Monoclinic InGaAlBSb4 from first principles

InGaAlBSb4 was derived from InGaAl2Sb4 (Cm; itself made from AlSb by substitution) by replacing 50% of the Al by B in an ordered pattern.

The geometry is from PBE (420 eV cutoff) under symmetry constraints. Values from the machine-learned potential PET-MAD-S 1.6 and r2SCAN follow a separate relaxation.

Computing times, on virtual CPUs of a shared Intel Xeon (Granite Rapids) server
Method | k-points | One run
PBE | 8×6×8 | 3.6 min on 2 CPUs
r2SCAN | 8×6×8 | 2.9 min on 2 CPUs
PET-MAD-S 1.6 | n/a | under 1 s on 1 CPU
One run is the wall time to compute the 8-atom cell from scratch, at fixed geometry with those k-points, plus any analysis of its bands, orbitals and charges, which differs between methods.

The density of states is a broadened average over interpolated bands, and can be 20% or more from the value at the Fermi level itself.

The crystal is monoclinic (Cm). Its primitive cell in fractional coordinates:
a, b, c = 4.274, 7.443, 8.326 Å; α, β, γ = 63.45°, 104.87°, 90°
B 0.7487 0.5931 0.4975
Al 0.0063 0.6543 0.0127
Ga 0.2528 0.0794 0.5055
In 0.4971 0.1708 0.9942
Sb 0.9137 0.4341 0.8274
Sb 0.695 0.9468 0.3899
Sb 0.4381 0.8782 0.8761
Sb 0.1985 0.4931 0.3971

Property | PBE | PET-MAD-S 1.6 | r2SCAN
Formation energy (eV/atom) | 0.139 | 0.055 | n/a
Volume per atom (Å³) | 28.37 | 27.51 | 27.64
Bulk modulus (GPa) | n/a | 54 | n/a
Density of states within 0.4 eV of E_F (states/eV per atom) | 0.12 | n/a | 0.08

It has no band gap in PBE.

At 0 K, PBE finds no imaginary vibration at the zone centre. In PBE it is unstable against its elements.